Ti6RhPd (Pm-3)

This crystal was built from V6RhPd (Pm-3) by replacing V by Ti.

r2SCAN: meta-GGA DFT (our DFT code), gave the structure
HSE06: hybrid DFT (our DFT code), relaxed for itself
PBEsol: plane-wave DFT (our DFT code), relaxed for itself

Computing times, on virtual CPUs of a shared AMD EPYC server
Method | k-points | One run
r2SCAN (our DFT code) | 8×8×8 | 47 s on 1 CPU
PBEsol (our DFT code) | 8×8×8 | 21 s on 1 CPU
r2SCAN (our DFT code, second run) | 8×8×8 | 28 s on 1 CPU
OFR2 (VASP) | 8×8×8 | not given
HSE06 (our DFT code) | 7×7×7 | 31 s on 6 CPUs
RPA@r2SCAN (VASP) | n/a | not given
One run is the wall time to compute the 8-atom cell from scratch, at fixed geometry with those k-points, plus any analysis of its bands, orbitals and charges, which differs between methods. The RPA's time for a cell covers about twenty starts of its program, on the primitive cell and several k-meshes, which count as one run.

HSE06 tends to make a metal's bands too wide and its moments too large, so a GGA is often nearer to measurement. The density of states is a broadened average over interpolated bands, and can be 20% or more from the value at the Fermi level itself. A review of the runs doubts the density of states, as the average over energy may be far from the value at the Fermi level itself, and can even change the other way.

The crystal is cubic (Pm-3). Its primitive cell in JSON:
{"lattice_angstrom": [[5.0213, 0.0, 0.0], [0.0, 5.0213, 0.0], [0.0, 0.0, 5.0213]], "species": ["Ti", "Ti", "Ti", "Ti", "Ti", "Ti", "Rh", "Pd"], "fractional": [[0.2488, 0.0, 0.5], [0.7512, 0.0, 0.5], [0.5, 0.2488, 0.0], [0.5, 0.7512, 0.0], [0.0, 0.5, 0.2488], [0.0, 0.5, 0.7512], [0.0, 0.0, 0.0], [0.5, 0.5, 0.5]]}

Formation energy (eV/atom): r2SCAN gives −0.390, HSE06 gives −0.400, PBEsol gives −0.403
Volume per atom (Å³): r2SCAN gives 15.83, HSE06 gives 15.72, PBEsol gives 15.41
Bulk modulus (GPa): r2SCAN gives 152, PBEsol gives 156
Density of states at E_F (states/eV per atom): r2SCAN gives 1.37, HSE06 gives 1.02, PBEsol gives 1.42
Shear modulus (GPa): r2SCAN gives 13

It has no band gap in r2SCAN, and the states at the Fermi level are mainly Ti d. It has none in HSE06 either. The machine-learned potential MACE-MPA-0 disagrees on the shear modulus, giving 35 GPa.

At 0 K, PBEsol finds no imaginary vibration at the zone centre, though HSE06 finds it unstable against strain. The RPA's numerical error is about 5 meV per atom in a crystal with a clear gap and 15 in one without, or at times three times that, so it doesn't resolve smaller differences. In RPA@r2SCAN (VASP), at the r2SCAN geometry, this crystal's formation energy from the elements is −0.349 eV/atom.